Relaxed structures: BiSbTe3

In BiSbTe3, a fraction x of the Te atoms was replaced by Se. Every composition used one cell of 20 atoms with 12 of these sites, and the atoms and the lattice relaxed.

BiSbTe3 (C2/m), relaxed in PBE+D3(BJ) (VASP):
{"group": "C2/m", "cell": {"a": 7.498, "b": 4.326, "c": 20.213, "beta": 97.1}, "sites": [["Bi", "4i", 0.2, 0, 0.6023], ["Sb", "4i", 0.1981, 0.5, 0.0963], ["Te", "2a", 0, 0, 0], ["Te", "2d", 0, 0.5, 0.5], ["Te", "4i", 0.1029, 0, 0.3095], ["Te", "4i", 0.1063, 0.5, 0.8194]]}

BiSbSe3 (C2/m), relaxed in PBE+D3(BJ) (VASP):
{"group": "C2/m", "cell": {"a": 7.08, "b": 4.084, "c": 18.926, "beta": 97.16}, "sites": [["Bi", "4i", 0.2005, 0, 0.6035], ["Sb", "4i", 0.1984, 0.5, 0.0974], ["Se", "2a", 0, 0, 0], ["Se", "2d", 0, 0.5, 0.5], ["Se", "4i", 0.1036, 0, 0.3109], ["Se", "4i", 0.1072, 0.5, 0.821]]}
